Co3NiRu4 (Im-3m)

This crystal was modelled from NiMn (Pm-3m) by replacing 75% of the Ni by Co in an ordered pattern, then replacing Mn by Ru.

Method
We optimised the atoms and lattice with plane-wave r2SCAN in our DFT code, keeping the symmetry. For comparison we relaxed it with the hybrid HSE06 (our DFT code) and PBEsol (our DFT code).

Computing times, on virtual CPUs of a shared AMD EPYC server
Method | k-points | One run
r2SCAN (our DFT code) | 10×10×10 | 92 s on 1 CPU
PBEsol (our DFT code) | 10×10×10 | 42 s on 1 CPU
mBEEF (VASP) | 10×10×10 | not given
r2SCAN (our DFT code, second run) | 10×10×10 | 86 s on 2 CPUs
HSEsol (our DFT code) | 8×8×8 | 45 s on 16 CPUs
HSE06 (our DFT code) | 8×8×8 | 57 s on 16 CPUs
PBEsol+DMFT (w2dynamics) | 14×14×14 | not given
One run is the wall time to compute the 8-atom cell from scratch, at fixed geometry with those k-points, plus any analysis of its bands, orbitals and charges, which differs between methods. DMFT's k-points and times are for primitive cells, which can have fewer atoms, and one run covers its bands and all the iterations of its loop.

A machine-learned potential finds that this structure, once disturbed, distorts and gains at least 202 meV per atom. r2SCAN tends to overstate a metal's moments. HSE06 tends to make a metal's bands too wide and its moments too large, so a GGA is often nearer to measurement. The density of states is a broadened average over interpolated bands, and can be 20% or more from the value at the Fermi level itself. Bulk Co3NiRu4 was computed with parallel spins. At its relaxed geometry under PBEsol, the lower of two antiparallel starts ends within 15 meV per magnetic atom, so the true order is left open. That test may not hold for r2SCAN, which finds much larger moments.

Structure
data_Co3NiRu4
_symmetry_space_group_name_H-M 'Im-3m'
_symmetry_Int_Tables_number 229
_cell_length_a 5.877
_cell_length_b 5.877
_cell_length_c 5.877
_cell_angle_alpha 90
_cell_angle_beta 90
_cell_angle_gamma 90
loop_
_atom_site_label
_atom_site_fract_x
_atom_site_fract_y
_atom_site_fract_z
Ru1 0.25 0.25 0.25
Co1 0 0 0.5
Ni1 0 0 0

Properties
Property | Method and value
Formation energy (eV/atom) | r2SCAN gives 0.248, PBEsol gives 0.344
Spin moment per atom (μB) | r2SCAN gives 1.42, HSE06 gives 1.97, PBEsol gives 0.59
Volume per atom (Å³) | r2SCAN gives 12.68, PBEsol gives 12.00
Density of states at E_F (states/eV per atom) | r2SCAN gives 1.28, HSE06 gives 0.36, PBEsol gives 1.68

It has no band gap in r2SCAN, and the states at the Fermi level are mainly Ru d and Co d. It has none in HSEsol or HSE06 either. Dynamical mean-field theory (PBEsol+DMFT in w2dynamics; U = 7.3 eV and J = 0.88 eV on Co d; U = 8.5 eV and J = 0.93 eV on Ni d; U = 4.7 eV and J = 0.62 eV on Ru d) describes the paramagnet at 600 K. Such results depend on U and J. The paramagnet is a metal whose quasiparticles are damped, so its mass enhancement is rough. It has a mass enhancement of 2.9 and unscreened d moments of up to 1.2 μB.

Stability
At 0 K, r2SCAN finds it unstable, with imaginary vibration at the zone centre (down to 111i cm⁻¹), though the hybrid HSEsol in our DFT code finds no imaginary vibration at the zone centre. In r2SCAN it is unstable against its elements.